Relaxed structures: Li2PtH4

One point defect at a time was put into Li2PtH4: H vacancy; Li vacancy; Pt vacancy. The perfect cell has 28 atoms. Its lattice was held, and the atoms relaxed.

Li2PtH4 (I4/mmm), relaxed in r2SCAN (VASP):
{"group": "I4/mmm", "cell": {"a": 4.77, "c": 5.75}, "sites": [["H", "8h", 0.2431, 0.2431, 0], ["Li", "4d", 0, 0.5, 0.25], ["Pt", "2a", 0, 0, 0]]}

A neutral H vacancy in Li2PtH4 (I4/mmm), 28-atom cell, spin-polarized, relaxed in r2SCAN (VASP):
{"group": "Imm2", "cell": {"a": 6.745, "b": 11.5, "c": 6.745}, "sites": [["H", "2a", 0, 0, 0.2404], ["H", "2b", 0, 0.5, 0.2412], ["H", "2b", 0, 0.5, 0.7548], ["H", "4c", 0.2437, 0, 0.9901], ["H", "4c", 0.2438, 0.5, 0.9997], ["H", "4d", 0, 0.2388, 0.7473], ["H", "4d", 0, 0.2508, 0.2611], ["H", "8e", 0.2432, 0.2458, 0.504], ["Li", "8e", 0.2411, 0.3735, 0.2531], ["Li", "8e", 0.2498, 0.3752, 0.7448], ["Pt", "2a", 0, 0, 0.9986], ["Pt", "2b", 0, 0.5, 0.9983], ["Pt", "4d", 0, 0.2449, 0.5045]]}

A neutral H vacancy in Li2PtH4 (I4/mmm), 28-atom cell, spin-polarized, relaxed in PBEsol (VASP):
{"group": "Imm2", "cell": {"a": 6.687, "b": 11.404, "c": 6.687}, "sites": [["H", "2a", 0, 0, 0.2459], ["H", "2b", 0, 0.5, 0.2441], ["H", "2b", 0, 0.5, 0.7511], ["H", "4c", 0.247, 0, 0.9924], ["H", "4c", 0.2473, 0.5, 0.999], ["H", "4d", 0, 0.2351, 0.7496], ["H", "4d", 0, 0.251, 0.2571], ["H", "8e", 0.2464, 0.2447, 0.5028], ["Li", "8e", 0.2405, 0.3737, 0.2537], ["Li", "8e", 0.2468, 0.3749, 0.7441], ["Pt", "2a", 0, 0, 0.0013], ["Pt", "2b", 0, 0.5, 0.9981], ["Pt", "4d", 0, 0.243, 0.5035]]}

A neutral Li vacancy in Li2PtH4 (I4/mmm), 28-atom cell, spin-polarized, relaxed in r2SCAN (VASP):
{"group": "I-42m", "cell": {"a": 6.745, "c": 11.5}, "sites": [["H", "16j", 0.0028, 0.2482, 0.1183], ["H", "16j", 0.0114, 0.2547, 0.6359], ["Li", "2a", 0, 0, 0], ["Li", "4c", 0, 0.5, 0], ["Li", "4d", 0, 0.5, 0.25], ["Li", "4e", 0, 0, 0.2604], ["Pt", "8i", 0.2455, 0.2455, 0.1277]]}

A neutral Li vacancy in Li2PtH4 (I4/mmm), 28-atom cell, spin-polarized, relaxed in PBEsol (VASP) (doubtful):
{"group": "I-42m", "cell": {"a": 6.687, "c": 11.404}, "sites": [["H", "16j", 0.0021, 0.2478, 0.8794], ["H", "16j", 0.0089, 0.2536, 0.6319], ["Li", "2a", 0, 0, 0], ["Li", "4c", 0, 0.5, 0], ["Li", "4d", 0, 0.5, 0.25], ["Li", "4e", 0, 0, 0.26], ["Pt", "8i", 0.2444, 0.2444, 0.1275]]}

A neutral Pt vacancy in Li2PtH4 (I4/mmm), 28-atom cell, relaxed in r2SCAN (VASP):
27
Lattice="-4.7697 -4.7697 0 -4.7697 4.7697 0 4.7697 0 -5.7501" pbc="T T T"
H -1.109 -1.246 -5.749
H 1.236 -1.209 -5.749
Pt 0.04 -0.069 -5.749
H -3.557 0.735 -5.749
H 3.507 1.041 -5.749
H -1.125 1.079 -5.749
H 1.144 1.144 -5.749
H -0.536 3.348 -5.749
H 0.066 3.814 -5.749
Li -0.027 -2.73 -4.515
Li -2.329 0.134 -4.36
Li 2.372 0.234 -4.364
Li 0.04 2.194 -4.175
H -3.53 -1.107 -3.037
H -1.242 1.334 -3.023
H -1.245 3.678 -3.039
H -3.515 -3.448 -2.94
Pt -2.383 2.516 -2.899
Pt -2.383 -2.254 -2.849
H -3.515 1.322 -2.809
H -1.242 -3.436 -2.725
H -1.245 -1.091 -2.709
H -3.53 3.663 -2.711
Li -4.73 2.194 -1.573
Li -7.099 0.134 -1.388
Li -2.398 0.234 -1.384
Li -4.797 -2.73 -1.233

A neutral Pt vacancy in Li2PtH4 (I4/mmm), 28-atom cell, relaxed in PBEsol (VASP):
27
Lattice="-4.7286 -4.7286 0 -4.7286 4.7286 0 4.7286 0 -5.7021" pbc="T T T"
H -1.138 -1.237 -5.701
H 1.219 -1.226 -5.701
Pt 0.029 -0.067 -5.701
H -3.565 0.701 -5.701
H -1.131 1.097 -5.701
H 1.157 1.133 -5.701
H 3.472 1.056 -5.701
H -0.512 3.376 -5.701
H 0.105 3.872 -5.701
Li -0.03 -2.67 -4.457
Li -2.324 0.119 -4.319
Li 2.358 0.198 -4.324
Li 0.042 2.198 -4.159
H -3.514 -1.097 -2.981
H -1.214 1.29 -2.987
H -1.205 3.64 -2.992
H -3.497 -3.446 -2.903
Pt -2.358 2.478 -2.877
Pt -2.358 -2.25 -2.823
H -3.497 1.282 -2.797
H -1.214 -3.439 -2.713
H -1.205 -1.088 -2.708
H -3.514 3.632 -2.72
Li -4.686 2.198 -1.541
Li -7.052 0.119 -1.381
Li -2.371 0.198 -1.376
Li -4.758 -2.67 -1.243
